Relaxed structures: AgMg2GaSe4

Biaxial strain was applied to AgMg2GaSe4 in the (010) plane. Positive strain is tensile. The atoms and the rest of the lattice relaxed, so that the only stress is the imposed one.

AgMg2GaSe4 (Pmn21), relaxed in PBEsol (GPAW):
{"group": "Pmn2_1", "cell": {"a": 8.398, "b": 7.1, "c": 6.802}, "sites": [["Ag", "2a", 0, 0.3398, 0.5106], ["Ga", "2a", 0, 0.6767, 0.0092], ["Mg", "4b", 0.2477, 0.1742, 0.0116], ["Se", "2a", 0, 0.3537, 0.8948], ["Se", "2a", 0, 0.6818, 0.3657], ["Se", "4b", 0.2389, 0.8305, 0.8904]]}

AgMg2GaSe4 (Pmn21), relaxed in r2SCAN+D4 (VASP):
{"group": "Pmn2_1", "cell": {"a": 8.43, "b": 7.067, "c": 6.796}, "sites": [["Ag", "2a", 0, 0.3394, 0.5114], ["Ga", "2a", 0, 0.6764, 0.0096], ["Mg", "4b", 0.2481, 0.1731, 0.0111], ["Se", "2a", 0, 0.3525, 0.901], ["Se", "2a", 0, 0.688, 0.3638], ["Se", "4b", 0.235, 0.8303, 0.8881]]}

AgMg2GaSe4 (Pmn21), relaxed in LDA (SIESTA):
{"group": "Pmn2_1", "cell": {"a": 8.388, "b": 7.067, "c": 6.787}, "sites": [["Ag", "2a", 0, 0.3398, 0.5103], ["Ga", "2a", 0, 0.6772, 0.009], ["Mg", "4b", 0.2479, 0.1753, 0.012], ["Se", "2a", 0, 0.354, 0.8951], ["Se", "2a", 0, 0.6826, 0.3647], ["Se", "4b", 0.2386, 0.8306, 0.8906]]}

AgMg2GaSe4 (Pmn21), +1.2% biaxial strain in the (010) plane, relaxed in r2SCAN (VASP):
{"group": "Pmn2_1", "cell": {"a": 8.557, "b": 7.012, "c": 6.901}, "sites": [["Ag", "2a", 0, 0.3406, 0.515], ["Ga", "2a", 0, 0.6755, 0.0091], ["Mg", "4b", 0.2496, 0.1725, 0.0118], ["Se", "2a", 0, 0.3479, 0.902], ["Se", "2a", 0, 0.6913, 0.3606], ["Se", "4b", 0.2343, 0.8265, 0.887]]}

AgMg2GaSe4 (Pmn21), +1.2% biaxial strain in the (010) plane, relaxed in PBEsol (GPAW):
{"group": "Pmn2_1", "cell": {"a": 8.499, "b": 7.002, "c": 6.883}, "sites": [["Ag", "2a", 0, 0.3415, 0.5138], ["Ga", "2a", 0, 0.6753, 0.0086], ["Mg", "4b", 0.2492, 0.1734, 0.0129], ["Se", "2a", 0, 0.3477, 0.895], ["Se", "2a", 0, 0.6861, 0.3625], ["Se", "4b", 0.2387, 0.8259, 0.8893]]}

AgMg2GaSe4 (Pmn21), +1.2% biaxial strain in the (010) plane, relaxed in r2SCAN+D4 (VASP):
{"group": "Pmn2_1", "cell": {"a": 8.531, "b": 6.975, "c": 6.877}, "sites": [["Ag", "2a", 0, 0.3399, 0.5154], ["Ga", "2a", 0, 0.6758, 0.0094], ["Mg", "4b", 0.2496, 0.1725, 0.0117], ["Se", "2a", 0, 0.3472, 0.9019], ["Se", "2a", 0, 0.6915, 0.3609], ["Se", "4b", 0.2346, 0.8261, 0.8866]]}

AgMg2GaSe4 (Pmn21), +1.2% biaxial strain in the (010) plane, relaxed in LDA (SIESTA):
{"group": "Pmn2_1", "cell": {"a": 8.49, "b": 6.964, "c": 6.868}, "sites": [["Ag", "2a", 0, 0.342, 0.514], ["Ga", "2a", 0, 0.6755, 0.0082], ["Mg", "4b", 0.2496, 0.1741, 0.0132], ["Se", "2a", 0, 0.3472, 0.8956], ["Se", "2a", 0, 0.6875, 0.3613], ["Se", "4b", 0.2385, 0.8254, 0.8893]]}

AgMg2GaSe4 (Pmn21), +2.4% biaxial strain in the (010) plane, relaxed in r2SCAN (VASP):
{"group": "Pmn2_1", "cell": {"a": 8.658, "b": 6.926, "c": 6.983}, "sites": [["Ag", "2a", 0, 0.3414, 0.5182], ["Ga", "2a", 0, 0.6751, 0.0088], ["Mg", "4b", 0.2491, 0.8276, 0.5125], ["Se", "2a", 0, 0.3431, 0.9026], ["Se", "2a", 0, 0.6947, 0.3579], ["Se", "4b", 0.2338, 0.823, 0.8859]]}

AgMg2GaSe4 (Pmn21), +2.4% biaxial strain in the (010) plane, relaxed in PBEsol (GPAW):
{"group": "Pmn2_1", "cell": {"a": 8.6, "b": 6.906, "c": 6.965}, "sites": [["Ag", "2a", 0, 0.3432, 0.5173], ["Ga", "2a", 0, 0.6742, 0.008], ["Mg", "4b", 0.2494, 0.827, 0.5139], ["Se", "2a", 0, 0.3419, 0.8954], ["Se", "2a", 0, 0.6903, 0.3593], ["Se", "4b", 0.2384, 0.8217, 0.8882]]}

AgMg2GaSe4 (Pmn21), +2.4% biaxial strain in the (010) plane, relaxed in r2SCAN+D4 (VASP):
{"group": "Pmn2_1", "cell": {"a": 8.632, "b": 6.885, "c": 6.958}, "sites": [["Ag", "2a", 0, 0.3412, 0.5191], ["Ga", "2a", 0, 0.676, 0.0083], ["Mg", "4b", 0.249, 0.8273, 0.5126], ["Se", "2a", 0, 0.3425, 0.9027], ["Se", "2a", 0, 0.6951, 0.3577], ["Se", "4b", 0.2344, 0.8227, 0.8856]]}

AgMg2GaSe4 (Pmn21), +2.4% biaxial strain in the (010) plane, relaxed in LDA (SIESTA):
{"group": "Pmn2_1", "cell": {"a": 8.591, "b": 6.862, "c": 6.949}, "sites": [["Ag", "2a", 0, 0.3439, 0.5174], ["Ga", "2a", 0, 0.674, 0.0077], ["Mg", "4b", 0.2489, 0.8265, 0.5144], ["Se", "2a", 0, 0.3408, 0.8957], ["Se", "2a", 0, 0.6921, 0.3581], ["Se", "4b", 0.2383, 0.8207, 0.8883]]}

AgMg2GaSe4 (Pmn21), +3.6% biaxial strain in the (010) plane, relaxed in r2SCAN (VASP):
{"group": "Pmn2_1", "cell": {"a": 8.76, "b": 6.84, "c": 7.065}, "sites": [["Ag", "2a", 0, 0.3428, 0.5215], ["Ga", "2a", 0, 0.6752, 0.0082], ["Mg", "4b", 0.2479, 0.8276, 0.5132], ["Se", "2a", 0, 0.3386, 0.9033], ["Se", "2a", 0, 0.6981, 0.3552], ["Se", "4b", 0.2333, 0.8196, 0.8848]]}

AgMg2GaSe4 (Pmn21), +3.6% biaxial strain in the (010) plane, relaxed in PBEsol (GPAW):
{"group": "Pmn2_1", "cell": {"a": 8.701, "b": 6.813, "c": 7.046}, "sites": [["Ag", "2a", 0, 0.3449, 0.5206], ["Ga", "2a", 0, 0.6736, 0.0075], ["Mg", "4b", 0.2481, 0.8271, 0.5148], ["Se", "2a", 0, 0.3366, 0.8957], ["Se", "2a", 0, 0.694, 0.3565], ["Se", "4b", 0.238, 0.8177, 0.8872]]}

AgMg2GaSe4 (Pmn21), +3.6% biaxial strain in the (010) plane, relaxed in r2SCAN+D4 (VASP):
{"group": "Pmn2_1", "cell": {"a": 8.734, "b": 6.797, "c": 7.04}, "sites": [["Ag", "2a", 0, 0.3435, 0.5224], ["Ga", "2a", 0, 0.6726, 0.0074], ["Mg", "4b", 0.2473, 0.8288, 0.5136], ["Se", "2a", 0, 0.335, 0.9033], ["Se", "2a", 0, 0.6992, 0.3548], ["Se", "4b", 0.2337, 0.8176, 0.8846]]}

AgMg2GaSe4 (Pmn21), +3.6% biaxial strain in the (010) plane, relaxed in LDA (SIESTA):
{"group": "Pmn2_1", "cell": {"a": 8.692, "b": 6.762, "c": 7.03}, "sites": [["Ag", "2a", 0, 0.3465, 0.5203], ["Ga", "2a", 0, 0.6729, 0.0069], ["Mg", "4b", 0.2476, 0.8266, 0.5156], ["Se", "2a", 0, 0.3346, 0.8957], ["Se", "2a", 0, 0.6969, 0.3551], ["Se", "4b", 0.2381, 0.8162, 0.8875]]}

AgMg2GaSe4 (Pmn21), +3.6% biaxial strain in the (010) plane, other dimensions held, relaxed in r2SCAN (VASP):
{"group": "Pmn2_1", "cell": {"a": 8.76, "b": 7.104, "c": 7.065}, "sites": [["Ag", "2a", 0, 0.3437, 0.5167], ["Ga", "2a", 0, 0.6771, 0.0085], ["Mg", "4b", 0.25, 0.8272, 0.5117], ["Se", "2a", 0, 0.3491, 0.9039], ["Se", "2a", 0, 0.6935, 0.3579], ["Se", "4b", 0.2325, 0.8259, 0.887]]}

AgMg2GaSe4 (Pmn21), +3.6% biaxial strain in the (010) plane, other dimensions held, relaxed in PBEsol (GPAW):
{"group": "Pmn2_1", "cell": {"a": 8.701, "b": 7.1, "c": 7.046}, "sites": [["Ag", "2a", 0, 0.3436, 0.5153], ["Ga", "2a", 0, 0.6755, 0.0087], ["Mg", "4b", 0.2498, 0.1733, 0.0125], ["Se", "2a", 0, 0.3484, 0.8961], ["Se", "2a", 0, 0.6869, 0.3601], ["Se", "4b", 0.237, 0.8244, 0.8896]]}

AgMg2GaSe4 (Pmn21), +3.6% biaxial strain in the (010) plane, other dimensions held, relaxed in r2SCAN+D4 (VASP):
{"group": "Pmn2_1", "cell": {"a": 8.734, "b": 7.067, "c": 7.04}, "sites": [["Ag", "2a", 0, 0.3432, 0.5173], ["Ga", "2a", 0, 0.6763, 0.0083], ["Mg", "4b", 0.2497, 0.8275, 0.5118], ["Se", "2a", 0, 0.3475, 0.9037], ["Se", "2a", 0, 0.6935, 0.358], ["Se", "4b", 0.2329, 0.8252, 0.8867]]}

AgMg2GaSe4 (Pmn21), +3.6% biaxial strain in the (010) plane, other dimensions held, relaxed in LDA (SIESTA):
{"group": "Pmn2_1", "cell": {"a": 8.692, "b": 7.067, "c": 7.03}, "sites": [["Ag", "2a", 0, 0.3437, 0.5151], ["Ga", "2a", 0, 0.6755, 0.0084], ["Mg", "4b", 0.25, 0.8259, 0.5129], ["Se", "2a", 0, 0.3478, 0.896], ["Se", "2a", 0, 0.6877, 0.3594], ["Se", "4b", 0.2372, 0.8238, 0.8898]]}
